Relaxed structures: Pd7Au2

In Pd7Au2, every Pd atom was replaced by Li, Co, Cu or Rh. Each began in the structure of Pd7Au2, and the atoms and the lattice relaxed within its symmetry.

Pd7Au2 (P-31m), relaxed in LDA (our DFT code):
{"group": "P-31m", "cell": {"a": 4.758, "c": 6.739}, "sites": [["Au", "2c", "1/3", "2/3", 0], ["Pd", "1a", 0, 0, 0], ["Pd", "6k", 0, 0.332, 0.3367]]}

Pd7Au2 (P-31m), relaxed in r2SCAN (GPAW):
{"group": "P-31m", "cell": {"a": 4.861, "c": 6.896}, "sites": [["Au", "2c", "1/3", "2/3", 0], ["Pd", "1a", 0, 0, 0], ["Pd", "6k", 0, 0.3318, 0.337]]}

Li7Au2 (P-31m), relaxed in LDA (our DFT code):
{"group": "P-31m", "cell": {"a": 4.942, "c": 6.653}, "sites": [["Au", "2c", "1/3", "2/3", 0], ["Li", "1a", 0, 0, 0], ["Li", "6k", 0, 0.3472, 0.3124]]}

Li7Au2 (P-31m), relaxed in r2SCAN (GPAW):
{"group": "P-31m", "cell": {"a": 5.095, "c": 6.837}, "sites": [["Au", "2c", "1/3", "2/3", 0], ["Li", "1a", 0, 0, 0], ["Li", "6k", 0, 0.3497, 0.3113]]}

Co7Au2 (P-31m), spin-polarized, relaxed in LDA (our DFT code):
{"group": "P-31m", "cell": {"a": 4.438, "c": 6.159}, "sites": [["Au", "2c", "1/3", "2/3", 0], ["Co", "1a", 0, 0, 0], ["Co", "6k", 0, 0.3233, 0.3504]]}

Co7Au2 (P-31m), spin-polarized, relaxed in r2SCAN (GPAW):
{"group": "P-31m", "cell": {"a": 4.566, "c": 6.313}, "sites": [["Au", "2c", "1/3", "2/3", 0], ["Co", "1a", 0, 0, 0], ["Co", "6k", 0, 0.3236, 0.3507]]}

Cu7Au2 (P-31m), relaxed in LDA (our DFT code):
{"group": "P-31m", "cell": {"a": 4.551, "c": 6.22}, "sites": [["Au", "2c", "1/3", "2/3", 0], ["Cu", "1a", 0, 0, 0], ["Cu", "6k", 0, 0.3272, 0.3451]]}

Cu7Au2 (P-31m), relaxed in r2SCAN (GPAW):
{"group": "P-31m", "cell": {"a": 4.643, "c": 6.355}, "sites": [["Au", "2c", "1/3", "2/3", 0], ["Cu", "1a", 0, 0, 0], ["Cu", "6k", 0, 0.3272, 0.3456]]}

Rh7Au2 (P-31m), relaxed in LDA (our DFT code):
{"group": "P-31m", "cell": {"a": 4.687, "c": 6.608}, "sites": [["Au", "2c", "1/3", "2/3", 0], ["Rh", "1a", 0, 0, 0], ["Rh", "6k", 0, 0.3278, 0.3414]]}

Rh7Au2 (P-31m), relaxed in r2SCAN (GPAW):
{"group": "P-31m", "cell": {"a": 4.782, "c": 6.738}, "sites": [["Au", "2c", "1/3", "2/3", 0], ["Rh", "1a", 0, 0, 0], ["Rh", "6k", 0, 0.3265, 0.3425]]}

Co7Au2 (P-31m), held on the lattice of Pd7Au2, spin-polarized, relaxed in PBEsol (VASP):
{"group": "P-31m", "cell": {"a": 4.798, "c": 6.801}, "sites": [["Au", "2c", "1/3", "2/3", 0], ["Co", "1a", 0, 0, 0], ["Co", "6k", 0, 0.3112, 0.3587]]}

Co7Au2 (P-31m), held on the lattice of Pd7Au2, spin-polarized, relaxed in LDA (our DFT code):
{"group": "P-31m", "cell": {"a": 4.758, "c": 6.739}, "sites": [["Au", "2c", "1/3", "2/3", 0], ["Co", "1a", 0, 0, 0], ["Co", "6k", 0, 0.3111, 0.3591]]}

Co7Au2 (P-31m), held on the lattice of Pd7Au2, spin-polarized, relaxed in r2SCAN (GPAW):
{"group": "P-31m", "cell": {"a": 4.861, "c": 6.896}, "sites": [["Au", "2c", "1/3", "2/3", 0], ["Co", "1a", 0, 0, 0], ["Co", "6k", 0, 0.3052, 0.3601]]}
